Relaxed structures: InAlS3

In InAlS3, every S atom was replaced by Se or Te. Each began in the structure of InAlS3, and the atoms and the lattice relaxed within its symmetry.

InAlS3 (R32), relaxed in r2SCAN:
{"group": "R32", "cell": {"a": 6.339, "c": 16.991}, "sites": [["Al", "6c", 0, 0, 0.3988], ["In", "6c", 0, 0, 0.1026], ["S", "9d", 0, 0.3249, 0], ["S", "9e", 0, 0.718, 0.5]]}

InAlSe3 (R32), relaxed in r2SCAN:
{"group": "R32", "cell": {"a": 6.684, "c": 17.937}, "sites": [["Al", "6c", 0, 0, 0.3989], ["In", "6c", 0, 0, 0.102], ["Se", "9d", 0, 0.3222, 0], ["Se", "9e", 0, 0.7164, 0.5]]}

InAlTe3 (R32), relaxed in PBEsol:
{"group": "R32", "cell": {"a": 7.218, "c": 19.376}, "sites": [["Al", "6c", 0, 0, 0.3988], ["In", "6c", 0, 0, 0.1014], ["Te", "9d", 0, 0.3186, 0], ["Te", "9e", 0, 0.7161, 0.5]]}

InAlSe3 (R32), held on the lattice of InAlS3, relaxed in r2SCAN:
{"group": "R32", "cell": {"a": 6.339, "c": 16.992}, "sites": [["Al", "6c", 0, 0, 0.3992], ["In", "6c", 0, 0, 0.1011], ["Se", "9d", 0, 0.3276, 0], ["Se", "9e", 0, 0.7138, 0.5]]}

InAlSe3 (R32), held on the lattice of InAlS3, relaxed in PBEsol:
{"group": "R32", "cell": {"a": 6.317, "c": 16.891}, "sites": [["Al", "6c", 0, 0, 0.3983], ["In", "6c", 0, 0, 0.102], ["Se", "9d", 0, 0.3257, 0], ["Se", "9e", 0, 0.7159, 0.5]]}
